Computed properties of Co2NiMgN (P4/mmm)

This crystal was modelled from Fe2NiZnN (P4/mmm) by replacing Fe by Co, then replacing Zn by Mg.

Method
We optimised the atoms and lattice with plane-wave r2SCAN in our DFT code, keeping the symmetry. For comparison we relaxed it with PBEsol (our DFT code) and the machine-learned potential PET-OMat-S.

Computing times, on virtual CPUs of a shared AMD EPYC server
Method | k-points | One run
r2SCAN (our DFT code) | 10×10×9 | 66 s on 1 CPU
r2SCAN (VASP) | 10×10×9 | not given
PBEsol (our DFT code) | 10×10×9 | 41 s on 1 CPU
r2SCAN+SOC (VASP) | 10×10×9 | not given
SCAN (VASP) | 10×10×9 | not given
HSE06 (our DFT code) | 8×8×7 | 85 s on 6 CPUs
PET-OMat-S | n/a | under 1 s on 1 CPU
PBEsol+DMFT (w2dynamics) | 16×16×16 | not given
One run is the wall time to compute the 5-atom cell from scratch, at fixed geometry with those k-points, plus any analysis of its bands, orbitals and charges, which differs between methods. DMFT's k-points and times are for primitive cells, which can have fewer atoms, and one run covers its bands and all the iterations of its loop.

r2SCAN tends to overstate a metal's moments. The density of states is a broadened average over interpolated bands, and can be 20% or more from the value at the Fermi level itself. The spins were started parallel, and another order may lie lower.

Structure
data_Co2NiMgN
_symmetry_space_group_name_H-M 'P4/mmm'
_symmetry_Int_Tables_number 123
_cell_length_a 3.781
_cell_length_b 3.781
_cell_length_c 3.797
_cell_angle_alpha 90
_cell_angle_beta 90
_cell_angle_gamma 90
loop_
_atom_site_label
_atom_site_fract_x
_atom_site_fract_y
_atom_site_fract_z
N1 0 0 0.5
Co1 0 0.5 0.5
Ni1 0 0 0
Mg1 0.5 0.5 0

Stability
At 0 K, r2SCAN finds no imaginary vibration at the zone centre.

Properties
Formation energy (eV/atom): r2SCAN gives −0.135, PBEsol gives −0.201, PET-OMat-S gives −0.174
Spin moment per atom (μB): r2SCAN gives 0.64, PBEsol gives 0.23
Volume per atom (Å³): r2SCAN gives 10.86, PBEsol gives 10.44, PET-OMat-S gives 10.97
Bulk modulus (GPa): PBEsol gives 191, PET-OMat-S gives 155
Density of states at E_F (states/eV per atom): r2SCAN gives 0.37, PBEsol gives 0.94
Shear modulus (GPa): PBEsol gives 83, PET-OMat-S gives 80

It has no band gap in r2SCAN, and the states at the Fermi level are mainly Co d. r2SCAN-L in the program VASP has no result, as it failed a test of convergence. The hybrid HISS in our DFT code has no result, as its electronic state failed the program's own checks. Dynamical mean-field theory (PBEsol+DMFT in w2dynamics; U = 8.1 eV and J = 0.88 eV on Co d; U = 8.9 eV and J = 0.93 eV on Ni d; a static U of 6 eV on N p) describes the paramagnet at 600 K. Such results depend on U and J, and some true Mott insulators stay metals. The paramagnet is a Fermi liquid. It has a mass enhancement of 2.5 and unscreened d moments of up to 0.7 μB.